Relaxed structures: CdZn3S3Te

In CdZn3S3Te, one Te atom in 4 was replaced by Cl, As or Se. All runs used one cell of 32 atoms, in which the atoms and the lattice relaxed.

CdZn3S3Te (P3m1), relaxed in r2SCAN (VASP):
{"group": "P3m1", "cell": {"a": 4.022, "c": 13.242}, "sites": [["Cd", "1b", "1/3", "2/3", 0.2542], ["S", "1a", 0, 0, 0.3269], ["S", "1b", "1/3", "2/3", 0.062], ["S", "1b", "1/3", "2/3", 0.5539], ["Te", "1a", 0, 0, 0.811], ["Zn", "1a", 0, 0, 0.0103], ["Zn", "1a", 0, 0, 0.5029], ["Zn", "1b", "1/3", "2/3", 0.729]]}

Cl substituting for Te in CdZn3S3Te (P3m1), 1 in 4, relaxed in r2SCAN (VASP):
{"group": "P3m1", "cell": {"a": 8.019, "c": 13.365}, "sites": [["Cd", "1c", "2/3", "1/3", 0.7452], ["Cd", "3d", 0.1678, 0.3356, 0.7466], ["Cl", "1a", 0, 0, 0.2119], ["S", "1a", 0, 0, 0.6743], ["S", "1c", "2/3", "1/3", 0.4473], ["S", "1c", "2/3", "1/3", 0.9369], ["S", "3d", 0.0004, 0.5002, 0.6719], ["S", "3d", 0.1658, 0.3316, 0.4453], ["S", "3d", 0.1672, 0.3344, 0.9399], ["Te", "3d", 0.5016, 0.0033, 0.188], ["Zn", "1a", 0, 0, 0.4999], ["Zn", "1a", 0, 0, 0.9601], ["Zn", "1c", "2/3", "1/3", 0.2755], ["Zn", "3d", 0.1688, 0.3376, 0.2732], ["Zn", "3d", 0.5, 0, 0.4973], ["Zn", "3d", 0.5015, 0.003, 0.9873]]}

Cl substituting for Te in CdZn3S3Te (P3m1), 1 in 4, relaxed in PBEsol (VASP):
{"group": "P3m1", "cell": {"a": 7.964, "c": 13.263}, "sites": [["Cd", "1c", "2/3", "1/3", 0.7448], ["Cd", "3d", 0.1676, 0.3352, 0.7469], ["Cl", "1a", 0, 0, 0.2105], ["S", "1a", 0, 0, 0.6747], ["S", "1c", "2/3", "1/3", 0.4484], ["S", "1c", "2/3", "1/3", 0.9363], ["S", "3d", 0.0007, 0.5003, 0.6726], ["S", "3d", 0.1659, 0.3317, 0.4458], ["S", "3d", 0.1676, 0.3353, 0.9396], ["Te", "3d", 0.5017, 0.0034, 0.1877], ["Zn", "1a", 0, 0, 0.4994], ["Zn", "1a", 0, 0, 0.9579], ["Zn", "1c", "2/3", "1/3", 0.2762], ["Zn", "3d", 0.0005, 0.5002, 0.4975], ["Zn", "3d", 0.1678, 0.3355, 0.2728], ["Zn", "3d", 0.502, 0.0039, 0.9875]]}

As substituting for Te in CdZn3S3Te (P3m1), 1 in 4, spin-polarized, relaxed in r2SCAN (VASP):
{"group": "P3m1", "cell": {"a": 7.946, "c": 13.285}, "sites": [["As", "1a", 0, 0, 0.1877], ["Cd", "1c", "2/3", "1/3", 0.7452], ["Cd", "3d", 0.1662, 0.3323, 0.7488], ["S", "1a", 0, 0, 0.6724], ["S", "1c", "2/3", "1/3", 0.4456], ["S", "1c", "2/3", "1/3", 0.9368], ["S", "3d", 0.0018, 0.5009, 0.6719], ["S", "3d", 0.1656, 0.3312, 0.9396], ["S", "3d", 0.1662, 0.3323, 0.4434], ["Te", "3d", 0.0028, 0.5014, 0.1881], ["Zn", "1a", 0, 0, 0.0053], ["Zn", "1a", 0, 0, 0.4977], ["Zn", "1c", "2/3", "1/3", 0.2723], ["Zn", "3d", 0.0008, 0.5004, 0.9883], ["Zn", "3d", 0.0019, 0.5009, 0.4967], ["Zn", "3d", 0.1547, 0.3094, 0.2687]]}

As substituting for Te in CdZn3S3Te (P3m1), 1 in 4, spin-polarized, relaxed in PBEsol (VASP):
{"group": "P3m1", "cell": {"a": 7.889, "c": 13.207}, "sites": [["As", "1a", 0, 0, 0.1862], ["Cd", "1c", "2/3", "1/3", 0.7459], ["Cd", "3d", 0.1665, 0.333, 0.7489], ["S", "1a", 0, 0, 0.6734], ["S", "1c", "2/3", "1/3", 0.4451], ["S", "1c", "2/3", "1/3", 0.9369], ["S", "3d", 0.0013, 0.5007, 0.6721], ["S", "3d", 0.1656, 0.3312, 0.9391], ["S", "3d", 0.1661, 0.3321, 0.4441], ["Te", "3d", 0.0043, 0.5021, 0.1878], ["Zn", "1a", 0, 0, 0.003], ["Zn", "1a", 0, 0, 0.4986], ["Zn", "1c", "2/3", "1/3", 0.2712], ["Zn", "3d", 0.001, 0.5005, 0.9882], ["Zn", "3d", 0.0013, 0.5006, 0.4966], ["Zn", "3d", 0.1542, 0.3084, 0.2697]]}

Se substituting for Te in CdZn3S3Te (P3m1), 1 in 4, relaxed in r2SCAN (VASP):
{"group": "P3m1", "cell": {"a": 7.997, "c": 13.186}, "sites": [["Cd", "1c", "2/3", "1/3", 0.7428], ["Cd", "3d", 0.1659, 0.3318, 0.7486], ["S", "1a", 0, 0, 0.6731], ["S", "1c", "2/3", "1/3", 0.447], ["S", "1c", "2/3", "1/3", 0.9359], ["S", "3d", 0.0029, 0.5015, 0.6726], ["S", "3d", 0.1653, 0.3306, 0.9414], ["S", "3d", 0.1656, 0.3312, 0.443], ["Se", "1a", 0, 0, 0.1908], ["Te", "3d", 0.5001, 0.0003, 0.1889], ["Zn", "1a", 0, 0, 0.0006], ["Zn", "1a", 0, 0, 0.4969], ["Zn", "1c", "2/3", "1/3", 0.272], ["Zn", "3d", 0.0019, 0.501, 0.4959], ["Zn", "3d", 0.16, 0.3201, 0.2664], ["Zn", "3d", 0.5009, 0.0018, 0.9901]]}

Se substituting for Te in CdZn3S3Te (P3m1), 1 in 4, relaxed in PBEsol (VASP):
{"group": "P3m1", "cell": {"a": 7.943, "c": 13.096}, "sites": [["Cd", "1c", "2/3", "1/3", 0.7429], ["Cd", "3d", 0.166, 0.3321, 0.749], ["S", "1a", 0, 0, 0.674], ["S", "1c", "2/3", "1/3", 0.4475], ["S", "1c", "2/3", "1/3", 0.9357], ["S", "3d", 0.003, 0.5015, 0.673], ["S", "3d", 0.1654, 0.3308, 0.9414], ["S", "3d", 0.1656, 0.3311, 0.4433], ["Se", "1a", 0, 0, 0.19], ["Te", "3d", 0.5001, 0.0002, 0.1885], ["Zn", "1a", 0, 0, 0.4975], ["Zn", "1a", 0, 0, 0.9996], ["Zn", "1c", "2/3", "1/3", 0.2722], ["Zn", "3d", 0.002, 0.501, 0.4956], ["Zn", "3d", 0.1599, 0.3197, 0.2664], ["Zn", "3d", 0.501, 0.002, 0.9896]]}
